Relaxed structures: Ca2Ag2GaSn3

In Ca2Ag2GaSn3 at 0.5 GPa, every Ga atom was replaced by Al or Pb. Each began in the structure of Ca2Ag2GaSn3, and the atoms and the lattice relaxed at 0.5 GPa within its symmetry.

Ca2Ag2GaSn3 (Cm), at 0.5 GPa, relaxed in SOGGA (VASP):
{"group": "Cm", "cell": {"a": 11.147, "b": 4.538, "c": 7.159, "beta": 93.34}, "sites": [["Ag", "2a", 0.265, 0, 0.9812], ["Ag", "2a", 0.3631, 0.5, 0.5165], ["Ca", "2a", 0.1497, 0, 0.5186], ["Ca", "2a", 0.4873, 0.5, 0.0061], ["Ga", "2a", 0.2056, 0.5, 0.7995], ["Sn", "2a", 0.1974, 0.5, 0.1999], ["Sn", "2a", 0.4355, 0, 0.2996], ["Sn", "2a", 0.4527, 0, 0.7133]]}

Ca2Ag2GaSn3 (Cm), at 0.5 GPa, relaxed in r2SCAN+SOC (our DFT code):
{"group": "Cm", "cell": {"a": 11.37, "b": 4.619, "c": 7.19, "beta": 93.48}, "sites": [["Ag", "2a", 0.2639, 0, 0.9814], ["Ag", "2a", 0.3618, 0.5, 0.5179], ["Ca", "2a", 0.1506, 0, 0.5193], ["Ca", "2a", 0.486, 0.5, 0.0036], ["Ga", "2a", 0.202, 0.5, 0.803], ["Sn", "2a", 0.1961, 0.5, 0.2008], ["Sn", "2a", 0.4403, 0, 0.2993], ["Sn", "2a", 0.4555, 0, 0.7095]]}

Ca2Ag2GaSn3 (Cm), at 0.5 GPa, relaxed in AM05 (SIESTA):
{"group": "Cm", "cell": {"a": 11.224, "b": 4.603, "c": 7.18, "beta": 93.03}, "sites": [["Ag", "2a", 0.2628, 0, 0.9794], ["Ag", "2a", 0.3644, 0.5, 0.518], ["Ca", "2a", 0.1516, 0, 0.5193], ["Ca", "2a", 0.4847, 0.5, 0.0055], ["Ga", "2a", 0.2055, 0.5, 0.7987], ["Sn", "2a", 0.1966, 0.5, 0.2013], ["Sn", "2a", 0.4358, 0, 0.2982], ["Sn", "2a", 0.4547, 0, 0.7142]]}

Ca2Ag2AlSn3 (Cm), at 0.5 GPa, relaxed in r2SCAN (our DFT code):
{"group": "Cm", "cell": {"a": 11.34, "b": 4.622, "c": 7.214, "beta": 92.84}, "sites": [["Ag", "2a", 0.2651, 0, 0.9782], ["Ag", "2a", 0.356, 0.5, 0.5248], ["Al", "2a", 0.2032, 0.5, 0.8073], ["Ca", "2a", 0.1471, 0, 0.512], ["Ca", "2a", 0.4899, 0.5, 0.0033], ["Sn", "2a", 0.1982, 0.5, 0.2022], ["Sn", "2a", 0.4399, 0, 0.2985], ["Sn", "2a", 0.4568, 0, 0.7084]]}

Ca2Ag2AlSn3 (Cm), at 0.5 GPa, relaxed in PBEsol (our DFT code):
{"group": "Cm", "cell": {"a": 11.187, "b": 4.548, "c": 7.207, "beta": 92.88}, "sites": [["Ag", "2a", 0.2654, 0, 0.9795], ["Ag", "2a", 0.3582, 0.5, 0.5211], ["Al", "2a", 0.2068, 0.5, 0.8036], ["Ca", "2a", 0.1467, 0, 0.5121], ["Ca", "2a", 0.4905, 0.5, 0.0056], ["Sn", "2a", 0.1986, 0.5, 0.2015], ["Sn", "2a", 0.436, 0, 0.2992], ["Sn", "2a", 0.4539, 0, 0.7121]]}

Ca2Ag2AlSn3 (Cm), at 0.5 GPa, relaxed in SOGGA (VASP):
{"group": "Cm", "cell": {"a": 11.126, "b": 4.535, "c": 7.192, "beta": 93.09}, "sites": [["Ag", "2a", 0.2665, 0, 0.9806], ["Ag", "2a", 0.3584, 0.5, 0.5204], ["Al", "2a", 0.2069, 0.5, 0.8035], ["Ca", "2a", 0.1466, 0, 0.5117], ["Ca", "2a", 0.4907, 0.5, 0.0058], ["Sn", "2a", 0.1988, 0.5, 0.2008], ["Sn", "2a", 0.4357, 0, 0.2995], ["Sn", "2a", 0.4526, 0, 0.7123]]}

Ca2Ag2AlSn3 (Cm), at 0.5 GPa, relaxed in r2SCAN+SOC (our DFT code):
{"group": "Cm", "cell": {"a": 11.339, "b": 4.62, "c": 7.211, "beta": 92.88}, "sites": [["Ag", "2a", 0.265, 0, 0.9784], ["Ag", "2a", 0.3559, 0.5, 0.5248], ["Al", "2a", 0.2032, 0.5, 0.8073], ["Ca", "2a", 0.1472, 0, 0.512], ["Ca", "2a", 0.4899, 0.5, 0.0032], ["Sn", "2a", 0.1982, 0.5, 0.2022], ["Sn", "2a", 0.44, 0, 0.2985], ["Sn", "2a", 0.4568, 0, 0.7083]]}

Ca2Ag2AlSn3 (Cm), at 0.5 GPa, relaxed in HSE06 (our DFT code):
{"group": "Cm", "cell": {"a": 11.393, "b": 4.669, "c": 7.177, "beta": 90.74}, "sites": [["Ag", "2a", 0.2627, 0, 0.9786], ["Ag", "2a", 0.3602, 0.5, 0.5222], ["Al", "2a", 0.2024, 0.5, 0.8058], ["Ca", "2a", 0.1484, 0, 0.5116], ["Ca", "2a", 0.4876, 0.5, 0.0045], ["Sn", "2a", 0.1988, 0.5, 0.2025], ["Sn", "2a", 0.4399, 0, 0.2988], ["Sn", "2a", 0.4563, 0, 0.7106]]}

Ca2Ag2PbSn3 (Cm), at 0.5 GPa, relaxed in r2SCAN (our DFT code):
{"group": "Cm", "cell": {"a": 11.835, "b": 4.655, "c": 7.429, "beta": 95.77}, "sites": [["Ag", "2a", 0.2669, 0, 0.0269], ["Ag", "2a", 0.3816, 0.5, 0.4872], ["Ca", "2a", 0.1543, 0, 0.5015], ["Ca", "2a", 0.4867, 0.5, 0.0023], ["Pb", "2a", 0.1929, 0.5, 0.8016], ["Sn", "2a", 0.1919, 0.5, 0.2126], ["Sn", "2a", 0.4298, 0, 0.7035], ["Sn", "2a", 0.4523, 0, 0.2991]]}

Ca2Ag2PbSn3 (Cm), at 0.5 GPa, relaxed in PBEsol (our DFT code):
{"group": "Cm", "cell": {"a": 11.607, "b": 4.588, "c": 7.387, "beta": 92.5}, "sites": [["Ag", "2a", 0.2695, 0, 0.0215], ["Ag", "2a", 0.3778, 0.5, 0.4936], ["Ca", "2a", 0.1497, 0, 0.4972], ["Ca", "2a", 0.49, 0.5, 0.0056], ["Pb", "2a", 0.1966, 0.5, 0.7939], ["Sn", "2a", 0.1977, 0.5, 0.2123], ["Sn", "2a", 0.4276, 0, 0.7114], ["Sn", "2a", 0.4473, 0, 0.2992]]}

Ca2Ag2PbSn3 (Cm), at 0.5 GPa, relaxed in SOGGA (VASP):
{"group": "Cm", "cell": {"a": 11.533, "b": 4.573, "c": 7.372, "beta": 92.25}, "sites": [["Ag", "2a", 0.2702, 0, 0.0209], ["Ag", "2a", 0.3764, 0.5, 0.4938], ["Ca", "2a", 0.1491, 0, 0.4975], ["Ca", "2a", 0.4903, 0.5, 0.0059], ["Pb", "2a", 0.1975, 0.5, 0.7938], ["Sn", "2a", 0.1981, 0.5, 0.2118], ["Sn", "2a", 0.4279, 0, 0.7112], ["Sn", "2a", 0.4466, 0, 0.2998]]}

Ca2Ag2PbSn3 (Cm), at 0.5 GPa, relaxed in r2SCAN+SOC (our DFT code):
{"group": "Cm", "cell": {"a": 11.847, "b": 4.647, "c": 7.448, "beta": 96.57}, "sites": [["Ag", "2a", 0.2646, 0, 0.0295], ["Ag", "2a", 0.3825, 0.5, 0.4853], ["Ca", "2a", 0.1555, 0, 0.5044], ["Ca", "2a", 0.4845, 0.5, 0.0001], ["Pb", "2a", 0.1929, 0.5, 0.8038], ["Sn", "2a", 0.1909, 0.5, 0.2139], ["Sn", "2a", 0.4323, 0, 0.6998], ["Sn", "2a", 0.4529, 0, 0.2979]]}

Ca2Ag2PbSn3 (Cm), at 0.5 GPa, relaxed in HSE06 (our DFT code):
{"group": "Cm", "cell": {"a": 11.845, "b": 4.717, "c": 7.36, "beta": 94.07}, "sites": [["Ag", "2a", 0.2677, 0, 0.0252], ["Ag", "2a", 0.3797, 0.5, 0.4897], ["Ca", "2a", 0.1531, 0, 0.4981], ["Ca", "2a", 0.488, 0.5, 0.0049], ["Pb", "2a", 0.1942, 0.5, 0.7973], ["Sn", "2a", 0.1924, 0.5, 0.2117], ["Sn", "2a", 0.4302, 0, 0.7076], ["Sn", "2a", 0.4509, 0, 0.3002]]}

Ca2Ag2PbSn3 (Cm), at 0.5 GPa, relaxed in AM05 (SIESTA):
{"group": "Cm", "cell": {"a": 11.624, "b": 4.644, "c": 7.388, "beta": 92.16}, "sites": [["Ag", "2a", 0.2684, 0, 0.0214], ["Ag", "2a", 0.3791, 0.5, 0.495], ["Ca", "2a", 0.1512, 0, 0.495], ["Ca", "2a", 0.4889, 0.5, 0.0064], ["Pb", "2a", 0.1955, 0.5, 0.7918], ["Sn", "2a", 0.1984, 0.5, 0.2132], ["Sn", "2a", 0.4271, 0, 0.7135], ["Sn", "2a", 0.4476, 0, 0.2983]]}
